Relaxed structures from a DFT study of B on W's site in WO3 (P21/c)

They can include metastable forms and reference structures, such as a clean host or a free molecule. Learned potentials proposed many of the starting structures, and made any amorphous part.

A periodic cell (BO48W15, charge +1), relaxed in r2SCAN:
64
Lattice="0 -10.3897 0 10.5708 0 0.0118 5.0934 -5.1948 7.7434" pbc="T T T"
O 3.89 -6.789 0.041
O 9.198 -6.802 0.018
O 3.965 -1.62 0.021
O 9.225 -1.515 0.036
O 2.847 -9.066 1.129
W 6.461 -9.012 1.634
W 6.627 -3.898 1.595
W 1.152 -3.837 1.647
O 7.684 -10.562 1.735
O 2.593 -10.315 1.695
O 5.102 -10.228 1.66
O 7.723 -5.389 1.651
O 2.427 -5.297 1.738
O 10.353 -5.077 1.656
O 5.073 -5.013 1.663
O 10.291 -10.087 1.874
O 5.485 -7.545 2.07
W 3.877 -6.389 2.124
O 8.057 -2.792 2.102
O 2.687 -2.636 2.132
O 5.461 -2.429 2.063
O 10.658 -2.398 2.097
W 3.96 -11.724 2.177
W 9.123 -11.583 2.181
O 2.951 -8.11 2.179
O 8.057 -7.988 2.188
O 10.666 -7.757 2.243
W 9.191 -6.556 2.186
B 10.833 -9.077 2.591
O 6.531 -4.279 3.723
O 6.434 -9.375 3.813
O 11.524 -9.368 3.77
O 11.712 -4.175 3.796
O 4.008 -11.446 3.913
O 9.092 -11.398 3.921
O 3.874 -6.212 3.871
O 9.143 -6.15 3.889
W 6.581 -3.95 5.42
O 12.88 -12.805 5.508
W 6.411 -8.977 5.515
O 7.551 -7.572 5.529
O 12.846 -7.606 5.504
W 11.691 -3.787 5.507
O 10.146 -13.196 5.576
O 7.525 -12.818 5.58
W 11.848 -9.086 5.555
O 4.85 -8.009 5.587
O 10.168 -8.038 5.6
O 4.961 -13.291 5.722
O 13.211 -10.245 5.824
W 14.52 -11.771 6.041
O 7.901 -10.203 6.008
W 9.203 -6.539 6.047
O 5.352 -5.38 6.048
O 10.607 -5.397 6.029
O 7.923 -5.01 6.049
O 13.209 -5.019 5.963
W 9.087 -11.587 6.069
O 5.317 -10.599 6.066
O 10.587 -10.601 6.066
W 14.406 -6.377 6.06
O 11.705 -13.953 7.648
O 11.737 -8.804 7.592
O 6.379 -8.755 7.668

A periodic cell (BO48W15, charge -1), relaxed in r2SCAN:
64
Lattice="0 -10.3897 0 10.5708 0 0.0118 5.0934 -5.1948 7.7434" pbc="T T T"
O 9.195 -1.539 0.026
O 3.968 -6.763 0.1
O 1.719 -9.473 1.302
W 6.612 -3.917 1.515
O 4.942 -10.092 1.623
W 6.485 -9.117 1.633
O 10.381 -5.082 1.622
O 5.093 -4.859 1.573
O 7.611 -10.552 1.725
O 2.454 -5.358 1.736
O 7.755 -5.336 1.706
W 1.286 -3.956 1.653
O 2.337 -10.636 1.829
O 10.127 -10.105 1.949
O 5.429 -2.299 1.914
O 10.727 -7.784 2.004
W 3.884 -11.716 2.116
O 5.588 -7.465 2.136
W 9.276 -6.629 2.113
O 8.005 -2.717 2.139
O 10.673 -2.416 2.131
W 9.21 -11.684 2.24
B 11.167 -9.163 2.223
O 8.076 -7.982 2.153
O 2.753 -2.797 2.184
W 3.979 -6.519 2.307
O 3.019 -7.879 2.652
O 11.568 -9.295 3.69
O 6.449 -4.124 3.732
O 6.407 -9.399 3.817
O 9.302 -6.259 3.846
O 11.692 -4.215 3.824
O 4.034 -11.488 3.883
O 9.076 -11.481 3.987
O 4.118 -5.914 4
W 11.875 -9.027 5.44
O 12.912 -7.56 5.406
W 6.548 -3.916 5.442
O 12.857 -12.79 5.471
W 6.439 -8.985 5.521
O 7.6 -7.603 5.455
W 11.7 -3.788 5.532
O 10.139 -13.214 5.615
O 10.204 -8.04 5.629
O 4.917 -7.947 5.601
O 4.926 -13.267 5.72
O 13.225 -10.23 5.736
O 7.51 -12.825 5.753
O 7.952 -5.038 5.85
W 3.923 -11.721 5.963
O 10.612 -10.583 6.023
O 7.907 -10.21 6.027
W 9.21 -6.526 5.995
O 13.211 -4.986 6.012
W 9.129 -11.581 6.126
O 5.312 -10.573 6.056
W 14.449 -6.326 6.067
O 10.622 -5.403 6.067
O 5.4 -5.308 6.233
O 11.858 -8.795 7.514
O 11.696 -13.939 7.653
O 14.232 -11.941 7.707
O 6.449 -8.759 7.678
O 8.942 -6.772 7.712
